Relaxed structures: InGaPAs

The amount of Sn in InGaPAs was varied, by putting it in place of one As atom (next to 3 Ga and 1 In) in cells of 32 and 16 atoms. In each cell the atoms and the lattice relaxed.

InGaPAs (P3m1), relaxed in WC (ABINIT):
{"group": "P3m1", "cell": {"a": 4.065, "c": 13.455}, "sites": [["As", "1a", 0, 0, 0.0748], ["As", "1c", "2/3", "1/3", 0.8024], ["Ga", "1a", 0, 0, 0.2571], ["Ga", "1a", 0, 0, 0.7427], ["In", "1c", "2/3", "1/3", 0.4991], ["In", "1c", "2/3", "1/3", 0.9976], ["P", "1a", 0, 0, 0.5671], ["P", "1c", "2/3", "1/3", 0.3092]]}

InGaPAs (P3m1), relaxed in r2SCAN (GPAW):
{"group": "P3m1", "cell": {"a": 4.08, "c": 13.494}, "sites": [["As", "1a", 0, 0, 0.074], ["As", "1c", "2/3", "1/3", 0.803], ["Ga", "1a", 0, 0, 0.2559], ["Ga", "1a", 0, 0, 0.7432], ["In", "1c", "2/3", "1/3", 0.4994], ["In", "1c", "2/3", "1/3", 0.9982], ["P", "1a", 0, 0, 0.5669], ["P", "1c", "2/3", "1/3", 0.3094]]}

Sn substituting for As (next to 3 Ga and 1 In) in InGaPAs (P3m1), 12.5% Sn, relaxed in PBEsol (VASP):
{"group": "P3m1", "cell": {"a": 8.145, "c": 13.556}, "sites": [["As", "1c", "2/3", "1/3", 0.0721], ["As", "3d", 0.002, 0.501, 0.8022], ["As", "3d", 0.1683, 0.3366, 0.0788], ["Ga", "1c", "2/3", "1/3", 0.2542], ["Ga", "1c", "2/3", "1/3", 0.7433], ["Ga", "3d", 0.1676, 0.3353, 0.259], ["Ga", "3d", 0.1709, 0.3419, 0.7376], ["In", "1a", 0, 0, 0.0069], ["In", "1a", 0, 0, 0.4999], ["In", "3d", 0.0024, 0.5012, 0.9974], ["In", "3d", 0.5015, 0.0029, 0.4971], ["P", "1a", 0, 0, 0.3102], ["P", "1c", "2/3", "1/3", 0.5686], ["P", "3d", 0.1686, 0.3372, 0.5644], ["P", "3d", 0.5012, 0.0024, 0.3093], ["Sn", "1a", 0, 0, 0.8075]]}

Sn substituting for As (next to 3 Ga and 1 In) in InGaPAs (P3m1), 25% Sn, relaxed in PBEsol (VASP):
16
Lattice="2.036 -3.5265 0 -4.072 0 0 0 0 -27.4938" pbc="T T T"
In 0 -2.351 -27.41
As 0 -2.351 -24.786
Ga 0 0 -23.985
P 0 0 -21.627
In 0 -2.351 -20.715
P 0 -2.351 -18.164
Ga 0 0 -17.459
As 0 0 -15.009
In 0 -2.351 -13.949
Sn 0 -2.351 -11.154
Ga 0 0 -9.902
P 0 0 -7.581
In 0 -2.351 -6.648
P 0 -2.351 -4.098
Ga 0 0 -3.392
As 0 0 -0.946

Sn substituting for As (next to 3 Ga and 1 In) in InGaPAs (P3m1), 25% Sn, relaxed in WC (ABINIT):
16
Lattice="2.0371 -3.5284 0 -4.0742 0 0 0 0 -27.5273" pbc="T T T"
In 0 -2.352 -27.439
As 0 -2.352 -24.815
Ga 0 0 -24.015
P 0 0 -21.655
In 0 -2.352 -20.744
P 0 -2.352 -18.19
Ga 0 0 -17.486
As 0 0 -15.032
In 0 -2.352 -13.967
Sn 0 -2.352 -11.172
Ga 0 0 -9.911
P 0 0 -7.588
In 0 -2.352 -6.65
P 0 -2.352 -4.099
Ga 0 0 -3.393
As 0 0 -0.945

Sn substituting for As (next to 3 Ga and 1 In) in InGaPAs (P3m1), 25% Sn, relaxed in r2SCAN (GPAW):
16
Lattice="2.0459 -3.5435 0 -4.0917 0 0 0 0 -27.5669" pbc="T T T"
In 0 -2.362 -27.49
As 0 -2.362 -24.858
Ga 0 0 -24.052
P 0 0 -21.678
In 0 -2.362 -20.767
P 0 -2.362 -18.208
Ga 0 0 -17.486
As 0 0 -15.033
In 0 -2.362 -13.991
Sn 0 -2.362 -11.183
Ga 0 0 -9.946
P 0 0 -7.602
In 0 -2.362 -6.678
P 0 -2.362 -4.117
Ga 0 0 -3.394
As 0 0 -0.942
